Relaxed structures: Fe4Zn3

Films of Fe4Zn3 were cut with (001) or (101) faces. Each has the bulk's composition, and bare surfaces. Indices refer to the conventional cell of the ordered crystal (I4/mmm). On the cubic axes of the simpler crystal in which Fe and Zn aren't told apart, (001) is of the type {100} and (101) is of the type {710}. The in-plane lattice was held at the bulk's, and all atoms relaxed.

Fe4Zn3 (I4/mmm), spin-polarized, relaxed in r2SCAN (doubtful):
{"group": "I4/mmm", "cell": {"a": 2.998, "c": 19.727}, "sites": [["Fe", "4e", 0, 0, 0.1357], ["Fe", "4e", 0, 0, 0.4248], ["Zn", "2a", 0, 0, 0], ["Zn", "4e", 0, 0, 0.2895]]}

The (001) surface of Fe4Zn3 (I4/mmm), 10.0 Å film, spin-polarized, relaxed in PBEsol:
7
Lattice="2.8918 0 0 0 2.8918 0 0 0 21.3383" pbc="T T F"
Zn 0 0 6.566
Fe 1.446 1.446 7.988
Fe 0 0 9.2
Zn 1.446 1.446 10.669
Fe 0 0 12.138
Fe 1.446 1.446 13.35
Zn 0 0 14.773

The (001) surface of Fe4Zn3 (I4/mmm), 10.0 Å film, spin-polarized, relaxed in r2SCAN (doubtful):
7
Lattice="2.9977 0 0 0 2.9977 0 0 0 21.3383" pbc="T T F"
Zn 0 0 6.555
Fe 1.499 1.499 7.969
Fe 0 0 9.204
Zn 1.499 1.499 10.669
Fe 0 0 12.134
Fe 1.499 1.499 13.37
Zn 0 0 14.783

The (101) surface of Fe4Zn3 (I4/mmm), 8.6 Å film, spin-polarized, relaxed in PBEsol:
21
Lattice="2.8918 0 0 -1.4459 10.0881 0 0 0 21.1579" pbc="T T F"
Fe 1.446 1.407 6.59
Zn 1.446 4.034 7.024
Fe 1.446 7.014 7.427
Zn 1.446 9.63 7.511
Fe 0 2.268 8.094
Zn 0 5.379 8.677
Fe 0 8.069 8.879
Fe 1.446 0.763 9.295
Zn 1.446 3.462 9.795
Fe 1.446 6.713 10.287
Zn 1.446 9.259 10.579
Fe 0 1.718 10.871
Zn 0 4.969 11.363
Fe 0 7.667 11.863
Fe 1.446 0.362 12.279
Zn 1.446 3.052 12.481
Fe 1.446 6.163 13.064
Zn 1.446 8.888 13.647
Fe 0 1.417 13.731
Zn 0 4.397 14.134
Fe 0 7.023 14.568

The (101) surface of Fe4Zn3 (I4/mmm), 8.6 Å film, spin-polarized, relaxed in r2SCAN:
21
Lattice="2.9977 0 0 -1.4988 9.976 0 0 0 21.1579" pbc="T T F"
Fe 1.499 1.339 6.55
Zn 1.499 3.97 6.819
Fe 1.499 6.99 7.267
Zn 1.499 9.558 7.629
Fe 0 2.312 8.043
Zn 0 5.284 8.454
Fe 0 7.92 8.891
Fe 1.499 0.859 9.359
Zn 1.499 3.527 9.736
Fe 1.499 6.497 10.189
Zn 1.499 9.156 10.579
Fe 0 1.839 10.969
Zn 0 4.81 11.422
Fe 0 7.478 11.799
Fe 1.499 0.417 12.267
Zn 1.499 3.053 12.704
Fe 1.499 6.025 13.115
Zn 1.499 8.755 13.529
Fe 0 1.347 13.891
Zn 0 4.367 14.338
Fe 0 6.997 14.608
